Relaxed structures from a DFT study of interstitial Pd in C (Fd-3m)

They can include metastable forms and reference structures, such as a clean host or a free molecule. Learned potentials proposed many of the starting structures, and made any amorphous part.

A periodic cell (C128Pd, charge -1, net moment 1 μB), relaxed in DD-RSH-CAM:
129
Lattice="7.1195 -7.1195 0 7.1195 0 7.1195 0 -7.1195 7.1195" pbc="T T T"
C 4.869 -3.932 1.247
C 6.666 -5.771 1.335
C 3.102 -2.183 1.296
C 1.331 -0.427 1.315
C 3.878 -4.717 2.072
C 7.588 -8.493 2.19
C 5.853 -6.788 2.221
C 2.168 -3.062 2.177
C 6.741 -7.695 3.037
C 3.019 -3.89 3.014
C 4.873 -2.132 3.046
C 8.412 -5.764 3.107
C 1.331 -2.214 3.086
C 3.101 -0.411 3.092
C 5.261 -6.29 3.452
Pd 5.094 -4.508 3.56
C 7.535 -6.775 3.937
C 3.892 -2.948 3.851
C 7.573 -10.241 3.985
C 5.779 -8.54 3.988
C 9.329 -8.428 3.987
C 4.018 -6.801 4.045
C 2.241 -4.865 3.965
C 6.296 -6.249 4.569
C 6.679 -9.378 4.877
C 4.812 -7.734 4.945
C 8.437 -7.561 4.867
C 3.16 -5.776 4.87
C 10.213 -5.762 4.872
C 1.354 -4.001 4.872
C 8.473 -3.915 4.869
C 3.116 -2.189 4.857
C 6.667 -2.186 4.878
C 4.888 -0.415 4.875
C 6.384 -4.946 5.03
C 5.232 -4.22 5.369
C 9.308 -6.642 5.75
C 7.57 -12.001 5.764
C 5.779 -10.245 5.769
C 9.368 -10.226 5.75
C 3.959 -8.522 5.793
C 7.565 -8.466 5.759
C 11.117 -8.422 5.764
C 5.692 -6.862 5.78
C 2.233 -6.652 5.761
C 7.56 -4.665 5.803
C 4.036 -4.933 5.861
C 5.833 -3.022 5.907
C 8.471 -9.339 6.64
C 6.665 -7.588 6.645
C 8.401 -5.735 6.613
C 10.22 -3.978 6.638
C 6.677 -11.12 6.656
C 4.881 -9.348 6.652
C 3.109 -7.558 6.659
C 10.223 -7.531 6.654
C 4.887 -5.853 6.707
C 1.343 -5.766 6.653
C 12.007 -5.765 6.657
C 3.137 -3.997 6.661
C 4.889 -2.172 6.686
C 8.457 -2.182 6.661
C 6.671 -0.414 6.659
C 6.744 -3.87 6.788
C 7.56 -13.767 7.549
C 9.356 -11.993 7.536
C 3.994 -10.194 7.51
C 7.575 -10.214 7.524
C 2.218 -8.416 7.538
C 5.783 -8.436 7.528
C 9.345 -8.433 7.537
C 7.543 -6.646 7.518
C 9.312 -4.867 7.518
C 5.767 -11.997 7.55
C 11.127 -10.215 7.553
C 12.898 -8.421 7.561
C 3.998 -6.683 7.571
C 11.12 -6.645 7.554
C 5.807 -4.885 7.578
C 7.59 -3.05 7.607
C 8.478 -11.109 8.408
C 6.689 -9.277 8.382
C 10.237 -9.329 8.434
C 12.016 -7.556 8.449
C 4.891 -7.542 8.43
C 8.462 -7.525 8.417
C 3.107 -5.771 8.442
C 6.68 -5.769 8.445
C 10.226 -5.74 8.421
C 4.896 -4 8.442
C 8.447 -3.967 8.436
C 6.682 -2.206 8.45
C 5.822 -10.121 9.237
C 9.322 -13.766 9.334
C 7.577 -11.97 9.301
C 11.114 -12.002 9.329
C 9.346 -10.211 9.318
C 12.903 -10.237 9.326
C 11.124 -8.453 9.325
C 3.997 -8.394 9.296
C 7.572 -8.403 9.303
C 5.781 -6.654 9.326
C 9.358 -6.642 9.319
C 7.571 -4.88 9.327
C 6.843 -10.923 10.039
C 10.218 -11.117 10.214
C 12.007 -9.372 10.211
C 8.475 -9.282 10.202
C 10.245 -7.561 10.213
C 6.677 -7.534 10.212
C 4.888 -5.769 10.217
C 8.469 -5.763 10.214
C 6.678 -4.003 10.217
C 11.109 -13.768 11.106
C 9.313 -11.992 11.114
C 12.9 -12.005 11.105
C 7.592 -10.153 11.07
C 11.108 -10.241 11.104
C 5.77 -8.419 11.099
C 9.349 -8.426 11.095
C 7.569 -6.65 11.101
C 12.006 -11.124 11.995
C 10.216 -9.347 11.996
C 8.462 -7.535 11.99
C 6.677 -5.768 11.995
C 12.897 -13.769 12.886
C 11.108 -12.001 12.883
C 9.342 -10.195 12.874
C 7.563 -8.417 12.882

A periodic cell (C128Pd, charge -2), relaxed in DD-RSH-CAM:
129
Lattice="7.1195 -7.1195 0 7.1195 0 7.1195 0 -7.1195 7.1195" pbc="T T T"
C 4.871 -3.926 1.248
C 6.663 -5.766 1.339
C 3.103 -2.182 1.296
C 1.329 -0.425 1.316
C 3.893 -4.715 2.078
C 7.588 -8.492 2.192
C 5.848 -6.781 2.227
C 2.174 -3.064 2.18
C 6.739 -7.693 3.038
C 3.032 -3.891 3.018
C 4.876 -2.128 3.036
C 8.406 -5.759 3.104
C 1.334 -2.215 3.086
C 3.101 -0.409 3.089
C 5.252 -6.301 3.464
Pd 5.088 -4.518 3.583
C 3.906 -2.942 3.841
C 7.531 -6.771 3.938
C 7.575 -10.242 3.985
C 5.779 -8.541 3.989
C 9.331 -8.427 3.986
C 2.248 -4.867 3.967
C 4.017 -6.81 4.053
C 6.287 -6.252 4.573
C 3.122 -2.19 4.85
C 6.68 -9.378 4.877
C 8.435 -7.559 4.864
C 3.156 -5.785 4.877
C 10.211 -5.76 4.871
C 1.357 -4.003 4.871
C 8.467 -3.913 4.864
C 6.662 -2.19 4.874
C 4.888 -0.414 4.873
C 4.806 -7.742 4.951
C 6.373 -4.95 5.041
C 5.231 -4.241 5.395
C 9.373 -10.228 5.747
C 9.307 -6.641 5.749
C 7.571 -12.002 5.764
C 5.78 -10.244 5.769
C 3.957 -8.526 5.796
C 7.567 -8.466 5.758
C 11.118 -8.422 5.762
C 5.687 -6.867 5.782
C 2.224 -6.658 5.764
C 7.557 -4.66 5.796
C 4.032 -4.944 5.864
C 5.83 -3.029 5.905
C 8.473 -9.341 6.638
C 6.663 -7.587 6.644
C 8.401 -5.732 6.611
C 10.219 -3.976 6.637
C 6.678 -11.12 6.655
C 4.88 -9.347 6.653
C 3.104 -7.562 6.661
C 10.224 -7.531 6.653
C 4.88 -5.86 6.712
C 1.341 -5.768 6.655
C 12.007 -5.763 6.658
C 3.14 -4.003 6.659
C 4.891 -2.174 6.685
C 8.455 -2.183 6.659
C 6.67 -0.414 6.659
C 6.743 -3.871 6.789
C 9.36 -11.992 7.53
C 3.995 -10.194 7.51
C 7.576 -10.214 7.522
C 2.215 -8.418 7.54
C 5.785 -8.433 7.525
C 9.346 -8.433 7.536
C 7.545 -6.645 7.516
C 9.314 -4.867 7.518
C 7.555 -13.764 7.553
C 5.767 -11.993 7.55
C 11.128 -10.216 7.552
C 12.898 -8.42 7.561
C 3.994 -6.687 7.572
C 11.121 -6.643 7.555
C 5.807 -4.886 7.58
C 7.59 -3.05 7.607
C 8.482 -11.114 8.402
C 6.686 -9.274 8.378
C 10.239 -9.33 8.434
C 4.891 -7.541 8.427
C 8.464 -7.523 8.418
C 3.105 -5.772 8.441
C 6.68 -5.769 8.445
C 10.232 -5.733 8.425
C 4.896 -4.001 8.442
C 8.45 -3.967 8.437
C 12.018 -7.553 8.451
C 6.683 -2.205 8.451
C 5.828 -10.119 9.235
C 9.318 -13.762 9.335
C 11.113 -12.002 9.329
C 7.574 -11.949 9.299
C 9.345 -10.21 9.315
C 12.904 -10.237 9.326
C 11.125 -8.453 9.326
C 3.999 -8.39 9.293
C 7.573 -8.403 9.301
C 5.782 -6.655 9.325
C 9.363 -6.639 9.321
C 7.573 -4.881 9.327
C 6.862 -10.898 10.015
C 10.217 -11.116 10.212
C 12.008 -9.372 10.212
C 8.477 -9.278 10.205
C 10.248 -7.561 10.217
C 6.678 -7.534 10.211
C 4.888 -5.769 10.216
C 8.472 -5.762 10.216
C 6.68 -4.003 10.217
C 7.59 -10.152 11.048
C 11.108 -13.767 11.105
C 9.309 -11.991 11.112
C 12.9 -12.005 11.105
C 11.106 -10.242 11.104
C 5.77 -8.418 11.095
C 9.351 -8.422 11.094
C 7.569 -6.65 11.101
C 12.006 -11.123 11.994
C 10.214 -9.347 11.996
C 8.458 -7.539 11.991
C 6.678 -5.767 11.995
C 12.897 -13.769 12.886
C 11.107 -12 12.882
C 9.338 -10.196 12.87
C 7.556 -8.422 12.879

A periodic cell (C128Pd, charge +4), relaxed in DD-RSH-CAM:
129
Lattice="7.1195 -7.1195 0 7.1195 0 7.1195 0 -7.1195 7.1195" pbc="T T T"
C 3.085 -2.229 1.331
C 1.288 -0.454 1.31
C 6.683 -5.767 1.368
C 4.892 -3.986 1.358
C 7.528 -8.461 2.219
C 5.782 -6.669 2.237
C 4.005 -4.893 2.234
C 2.207 -3.123 2.232
C 2.877 -0.544 3.017
C 6.665 -7.561 3.118
C 4.896 -5.78 3.122
C 8.437 -5.787 3.124
C 3.112 -4.01 3.115
C 6.684 -4.006 3.124
C 1.288 -2.25 3.105
C 4.908 -2.289 3.07
C 9.266 -8.501 3.998
C 5.782 -8.443 4.01
C 4.009 -6.67 4.009
C 7.55 -6.67 4.009
C 2.236 -4.891 4.011
C 5.786 -4.894 4.009
C 4 -3.135 3.992
C 7.577 -10.211 4.053
C 4.731 -0.738 4.58
C 6.684 -9.311 4.912
C 4.897 -7.557 4.898
C 8.437 -7.556 4.892
C 3.125 -5.781 4.898
C 6.67 -5.78 4.899
C 1.371 -3.982 4.911
C 4.896 -4.009 4.891
C 8.432 -3.978 4.915
C 3.082 -2.256 4.875
C 6.69 -2.238 4.892
C 10.03 -5.596 5.084
C 11.101 -8.488 5.731
C 5.82 -10.165 5.847
C 9.358 -10.227 5.795
C 4.005 -8.445 5.785
C 7.575 -8.434 5.798
C 2.237 -6.668 5.787
C 5.786 -6.671 5.786
C 9.325 -6.669 5.799
C 4.01 -4.894 5.785
C 7.551 -4.886 5.792
C 5.785 -3.118 5.777
C 7.668 -11.939 5.861
C 6.711 -11.084 6.716
C 4.892 -9.322 6.693
C 8.474 -9.329 6.68
C 3.111 -7.565 6.668
C 6.684 -7.554 6.673
C 10.253 -7.549 6.657
C 1.371 -5.77 6.697
C 4.896 -5.787 6.67
C 8.433 -5.764 6.7
C 3.128 -4.004 6.676
C 6.665 -4.002 6.677
C 4.893 -2.227 6.65
C 8.438 -2.211 6.678
C 6.672 -0.48 6.675
C 12.04 -5.751 6.822
C 10.188 -3.915 6.764
C 5.809 -8.461 7.548
C 4 -6.688 7.543
C 7.576 -13.747 7.587
C 5.819 -11.953 7.633
C 9.358 -12.005 7.572
C 4.001 -10.2 7.598
C 7.596 -10.209 7.59
C 11.128 -10.236 7.562
C 12.884 -8.456 7.565
C 2.206 -8.447 7.556
C 9.367 -8.447 7.562
C 7.576 -6.673 7.567
C 11.13 -6.678 7.595
C 5.785 -4.901 7.561
C 9.325 -4.884 7.597
C 7.549 -3.113 7.565
C 4.907 -7.61 8.389
C 3.082 -5.806 8.423
C 6.691 -5.787 8.439
C 6.654 -2.23 8.447
C 8.474 -11.12 8.47
C 6.697 -9.337 8.461
C 10.253 -9.344 8.455
C 8.477 -7.558 8.452
C 12.016 -7.567 8.468
C 10.233 -5.779 8.47
C 4.893 -4.029 8.451
C 8.439 -4.001 8.466
C 9.266 -13.8 9.298
C 11.101 -12.068 9.311
C 5.809 -10.25 9.337
C 12.884 -10.233 9.341
C 4.027 -8.522 9.276
C 7.6 -8.456 9.343
C 11.128 -8.45 9.349
C 5.852 -6.726 9.268
C 7.574 -4.904 9.347
C 7.575 -12.001 9.365
C 9.367 -10.237 9.352
C 9.354 -6.672 9.351
C 4.729 -6.104 9.935
C 8.477 -9.346 10.241
C 12.016 -9.331 10.231
C 6.708 -7.576 10.222
C 10.244 -7.559 10.239
C 8.472 -5.779 10.238
C 6.672 -4.004 10.196
C 10.253 -11.142 10.25
C 4.038 -7.188 10.612
C 9.324 -11.999 11.13
C 7.576 -10.231 11.126
C 11.13 -10.203 11.121
C 5.851 -8.53 11.071
C 9.354 -8.448 11.126
C 7.603 -6.665 11.133
C 13.173 -11.732 11.314
Pd 11.89 -13.077 11.829
C 12.042 -10.975 12.045
C 10.233 -9.328 12.02
C 8.471 -7.56 12.019
C 6.845 -5.714 12.084
C 9.325 -10.202 12.916
C 7.573 -8.449 12.894
C 11.017 -11.868 13.056
C 13.165 -13.607 13.178

A periodic cell (C128Pd, charge +2, net moment 2 μB), relaxed in DD-RSH-CAM:
129
Lattice="7.1195 -7.1195 0 7.1195 0 7.1195 0 -7.1195 7.1195" pbc="T T T"
C 6.684 -5.779 1.328
C 3.132 -2.215 1.342
C 1.358 -0.45 1.33
C 4.908 -3.95 1.389
C 7.587 -8.458 2.221
C 5.813 -6.673 2.216
C 4.024 -4.89 2.239
C 2.242 -3.119 2.231
C 6.705 -7.562 3.106
C 4.924 -5.789 3.11
C 8.487 -5.793 3.108
C 3.132 -4.013 3.122
C 6.707 -4.024 3.104
C 4.923 -2.267 3.088
C 1.36 -2.223 3.115
C 3.145 -0.45 3.115
C 7.578 -10.214 4.01
C 9.371 -8.457 4.004
C 5.812 -8.444 3.995
C 4.039 -6.68 3.995
C 7.595 -6.678 3.997
C 2.256 -4.912 4.014
C 5.815 -4.909 3.997
C 4.03 -3.137 4
C 4.928 -0.62 4.795
C 6.7 -9.325 4.894
C 4.925 -7.563 4.888
C 8.489 -7.562 4.889
C 3.148 -5.797 4.89
C 6.707 -5.794 4.887
C 10.268 -5.779 4.91
C 1.382 -3.968 4.914
C 4.925 -4.027 4.887
C 8.491 -4.024 4.888
C 6.726 -2.293 4.868
C 3.143 -2.241 4.886
C 5.804 -10.198 5.786
C 9.397 -10.215 5.793
C 11.15 -8.505 5.77
C 4.031 -8.448 5.779
C 7.597 -8.444 5.78
C 2.259 -6.684 5.769
C 5.815 -6.678 5.778
C 9.378 -6.672 5.778
C 4.036 -4.909 5.779
C 7.596 -4.909 5.777
C 5.82 -3.151 5.773
C 7.728 -11.821 5.997
C 10.29 -7.549 6.649
C 6.696 -11.049 6.734
C 4.915 -9.325 6.679
C 8.499 -9.324 6.67
C 3.142 -7.568 6.672
C 6.706 -7.563 6.669
C 1.379 -5.785 6.7
C 4.925 -5.795 6.669
C 8.485 -5.788 6.67
C 3.153 -4.015 6.671
C 6.708 -4.026 6.669
C 10.209 -3.952 6.685
C 4.931 -2.262 6.665
C 8.506 -2.266 6.671
C 6.786 -0.623 6.674
C 11.882 -5.52 6.836
C 7.575 -13.81 7.545
C 9.399 -8.447 7.544
C 9.393 -12.018 7.582
C 11.158 -10.25 7.554
C 4.015 -10.205 7.578
C 7.612 -10.193 7.587
C 2.248 -8.459 7.561
C 12.945 -8.509 7.565
C 5.813 -8.448 7.561
C 4.032 -6.68 7.56
C 7.597 -6.68 7.553
C 11.141 -6.637 7.572
C 5.813 -4.908 7.556
C 9.355 -4.89 7.569
C 7.592 -3.136 7.563
C 5.786 -11.899 7.663
C 6.702 -9.347 8.444
C 10.277 -9.348 8.437
C 8.502 -7.575 8.424
C 12.065 -7.551 8.426
C 3.144 -5.795 8.45
C 6.704 -5.796 8.445
C 4.923 -4.014 8.441
C 8.491 -11.126 8.454
C 4.922 -7.567 8.452
C 10.258 -5.779 8.457
C 8.473 -4.013 8.462
C 6.704 -2.241 8.453
C 9.371 -13.8 9.34
C 7.596 -12.025 9.335
C 11.131 -12.017 9.319
C 9.383 -10.247 9.33
C 12.923 -10.215 9.315
C 4.032 -8.459 9.344
C 7.616 -8.504 9.289
C 11.167 -8.449 9.315
C 5.822 -6.682 9.332
C 9.406 -6.691 9.306
C 7.577 -4.909 9.336
C 5.81 -10.233 9.35
C 10.261 -11.126 10.223
C 8.502 -9.378 10.214
C 12.044 -9.326 10.215
C 6.717 -7.654 10.167
C 10.289 -7.576 10.214
C 4.894 -5.783 10.213
C 8.52 -5.818 10.192
C 6.673 -3.965 10.208
C 7.829 -6.991 10.885
C 12.719 -11.824 10.986
C 11.168 -13.808 11.132
C 9.378 -12.025 11.116
C 7.608 -10.276 11.105
C 11.126 -10.195 11.104
C 5.823 -8.564 11.052
C 9.424 -8.506 11.1
Pd 6.897 -5.73 11.826
C 11.978 -11.05 12.013
C 10.271 -9.348 12.009
C 8.547 -7.656 11.995
C 5.908 -7.207 12.801
C 11.054 -11.902 12.923
C 9.363 -10.234 12.901
C 7.657 -8.563 12.889
C 12.757 -13.112 13.095

A periodic cell (C128Pd, charge -2, net moment 2 μB), relaxed in DD-RSH-CAM:
129
Lattice="7.1195 -7.1195 0 7.1195 0 7.1195 0 -7.1195 7.1195" pbc="T T T"
C 4.86 -3.934 1.241
C 6.662 -5.769 1.336
C 3.101 -2.179 1.29
C 1.331 -0.424 1.314
C 3.854 -4.719 2.029
C 7.586 -8.489 2.189
C 5.851 -6.777 2.229
C 2.158 -3.058 2.169
C 6.74 -7.692 3.036
C 2.999 -3.887 2.997
C 4.861 -2.125 3.038
C 8.41 -5.765 3.108
C 1.329 -2.209 3.084
C 3.1 -0.409 3.09
C 5.282 -6.269 3.464
Pd 4.972 -4.482 3.566
C 3.862 -2.917 3.822
C 7.542 -6.78 3.933
C 7.573 -10.238 3.984
C 5.78 -8.537 3.987
C 9.327 -8.423 3.99
C 4.031 -6.793 4.044
C 2.234 -4.862 3.962
C 6.319 -6.239 4.56
C 3.111 -2.187 4.85
C 6.68 -9.375 4.876
C 4.816 -7.728 4.943
C 8.437 -7.558 4.867
C 3.164 -5.77 4.871
C 10.215 -5.763 4.873
C 1.352 -4.001 4.87
C 8.477 -3.923 4.882
C 6.669 -2.191 4.881
C 4.889 -0.419 4.874
C 6.45 -4.967 5.065
C 5.272 -4.228 5.351
C 9.371 -10.227 5.749
C 7.569 -12 5.763
C 5.779 -10.242 5.768
C 3.962 -8.515 5.789
C 7.568 -8.466 5.76
C 11.118 -8.428 5.762
C 5.702 -6.858 5.771
C 2.234 -6.648 5.759
C 9.312 -6.644 5.754
C 7.59 -4.688 5.847
C 4.058 -4.929 5.864
C 5.843 -3.034 5.9
C 4.881 -9.342 6.648
C 8.472 -9.343 6.642
C 6.668 -7.586 6.644
C 8.417 -5.737 6.63
C 10.223 -3.977 6.639
C 6.675 -11.12 6.656
C 3.11 -7.554 6.655
C 10.227 -7.537 6.652
C 4.894 -5.851 6.703
C 1.343 -5.765 6.653
C 12.008 -5.766 6.656
C 3.145 -3.998 6.66
C 4.895 -2.18 6.682
C 8.46 -2.181 6.66
C 6.672 -0.415 6.658
C 6.753 -3.873 6.795
C 7.558 -13.764 7.549
C 5.764 -11.996 7.549
C 9.355 -11.992 7.537
C 3.996 -10.19 7.504
C 7.572 -10.216 7.528
C 2.219 -8.412 7.535
C 5.785 -8.435 7.527
C 9.346 -8.436 7.538
C 7.55 -6.648 7.523
C 9.316 -4.875 7.519
C 11.13 -10.216 7.553
C 12.899 -8.422 7.56
C 4.002 -6.679 7.565
C 11.119 -6.648 7.551
C 5.811 -4.885 7.577
C 7.591 -3.049 7.609
C 8.47 -11.111 8.416
C 6.684 -9.285 8.387
C 10.237 -9.331 8.436
C 4.89 -7.537 8.424
C 8.461 -7.531 8.423
C 3.108 -5.77 8.44
C 6.682 -5.77 8.446
C 10.22 -5.738 8.408
C 4.898 -4.001 8.442
C 8.447 -3.966 8.432
C 6.684 -2.204 8.45
C 12.018 -7.552 8.452
C 5.811 -10.131 9.243
C 9.322 -13.762 9.333
C 7.561 -11.97 9.313
C 11.115 -12.002 9.329
C 9.342 -10.214 9.321
C 12.904 -10.237 9.326
C 11.125 -8.452 9.326
C 3.997 -8.386 9.288
C 7.569 -8.412 9.307
C 5.781 -6.655 9.325
C 9.359 -6.643 9.318
C 7.572 -4.88 9.326
C 6.794 -10.956 10.075
C 10.217 -11.118 10.216
C 12.008 -9.371 10.211
C 8.468 -9.293 10.209
C 10.25 -7.558 10.215
C 6.674 -7.539 10.213
C 4.889 -5.769 10.217
C 8.467 -5.764 10.214
C 6.68 -4.002 10.216
C 11.109 -13.77 11.105
C 9.312 -11.994 11.118
C 12.901 -12.004 11.104
C 7.578 -10.172 11.08
C 11.108 -10.241 11.104
C 5.767 -8.424 11.098
C 9.349 -8.427 11.096
C 7.568 -6.652 11.1
C 12.007 -11.124 11.994
C 10.219 -9.345 11.997
C 8.463 -7.535 11.99
C 6.677 -5.769 11.994
C 12.897 -13.771 12.885
C 11.108 -12.001 12.882
C 9.346 -10.195 12.874
C 7.564 -8.418 12.881

A periodic cell (C128Pd, charge +1, net moment 3 μB), relaxed in DD-RSH-CAM:
129
Lattice="7.1195 -7.1195 0 7.1195 0 7.1195 0 -7.1195 7.1195" pbc="T T T"
C 6.683 -5.779 1.323
C 3.136 -2.211 1.339
C 1.359 -0.448 1.327
C 4.913 -3.947 1.386
C 7.589 -8.457 2.218
C 5.813 -6.672 2.213
C 4.026 -4.886 2.236
C 2.246 -3.115 2.228
C 6.707 -7.561 3.104
C 4.925 -5.787 3.108
C 8.488 -5.791 3.106
C 3.135 -4.011 3.119
C 6.709 -4.023 3.101
C 4.927 -2.263 3.087
C 1.362 -2.22 3.112
C 3.148 -0.447 3.116
C 7.585 -10.214 4.005
C 9.373 -8.457 4.002
C 5.814 -8.444 3.994
C 4.039 -6.678 3.993
C 7.597 -6.677 3.996
C 2.256 -4.905 4.009
C 5.816 -4.907 3.995
C 4.03 -3.134 3.998
C 4.907 -0.644 4.81
C 6.703 -9.326 4.89
C 4.927 -7.561 4.886
C 8.49 -7.561 4.888
C 3.148 -5.793 4.887
C 6.709 -5.791 4.885
C 10.272 -5.779 4.91
C 1.386 -3.966 4.91
C 4.926 -4.025 4.885
C 8.493 -4.022 4.886
C 6.727 -2.29 4.868
C 3.137 -2.246 4.888
C 5.865 -0.14 5.729
C 5.807 -10.2 5.784
C 9.394 -10.217 5.782
C 11.135 -8.518 5.767
C 4.033 -8.447 5.776
C 7.598 -8.444 5.778
C 2.259 -6.681 5.768
C 5.816 -6.676 5.777
C 9.379 -6.672 5.778
C 4.035 -4.907 5.777
C 7.597 -4.907 5.777
C 5.819 -3.149 5.773
C 7.728 -11.823 5.96
C 6.701 -11.054 6.722
C 4.918 -9.324 6.676
C 8.499 -9.327 6.667
C 3.144 -7.565 6.669
C 6.708 -7.561 6.667
C 10.285 -7.552 6.652
C 1.378 -5.781 6.69
C 4.926 -5.792 6.668
C 8.487 -5.787 6.669
C 3.151 -4.015 6.669
C 6.709 -4.025 6.668
C 10.211 -3.948 6.679
C 4.926 -2.268 6.669
C 8.509 -2.264 6.667
C 6.786 -0.648 6.685
C 11.856 -5.518 6.853
C 7.574 -13.813 7.538
C 9.394 -8.447 7.546
C 9.39 -12.021 7.576
C 11.157 -10.254 7.556
C 4.017 -10.202 7.575
C 7.606 -10.196 7.581
C 2.25 -8.457 7.558
C 12.949 -8.52 7.576
C 5.815 -8.446 7.559
C 4.034 -6.678 7.558
C 7.598 -6.677 7.553
C 11.13 -6.633 7.582
C 5.815 -4.907 7.557
C 9.357 -4.886 7.566
C 7.595 -3.135 7.561
C 5.783 -11.9 7.655
C 8.491 -11.126 8.45
C 6.706 -9.344 8.444
C 10.276 -9.348 8.437
C 8.502 -7.57 8.427
C 12.063 -7.552 8.427
C 3.145 -5.791 8.448
C 6.707 -5.793 8.447
C 4.927 -4.014 8.443
C 4.925 -7.565 8.45
C 10.255 -5.778 8.459
C 8.476 -4.01 8.459
C 6.704 -2.245 8.456
C 9.373 -13.799 9.339
C 7.596 -12.024 9.33
C 11.136 -12.021 9.322
C 5.812 -10.23 9.349
C 9.383 -10.245 9.33
C 12.933 -10.217 9.317
C 4.034 -8.456 9.343
C 7.611 -8.496 9.295
C 11.167 -8.448 9.318
C 5.823 -6.68 9.333
C 9.407 -6.677 9.305
C 7.583 -4.903 9.336
C 10.265 -11.126 10.224
C 8.501 -9.373 10.215
C 12.047 -9.328 10.215
C 6.719 -7.639 10.174
C 10.287 -7.571 10.212
C 4.904 -5.778 10.216
C 8.525 -5.812 10.188
C 6.68 -3.963 10.206
C 7.839 -6.954 10.876
C 12.755 -11.82 10.981
C 11.174 -13.81 11.137
C 9.381 -12.025 11.116
C 7.608 -10.273 11.104
C 11.132 -10.198 11.109
C 5.82 -8.558 11.058
C 9.42 -8.498 11.104
Pd 6.836 -5.784 11.878
C 11.992 -11.054 12.008
C 10.272 -9.346 12.005
C 8.544 -7.642 11.991
C 11.059 -11.903 12.925
C 9.365 -10.231 12.899
C 7.657 -8.56 12.891
C 12.718 -13.179 13.154
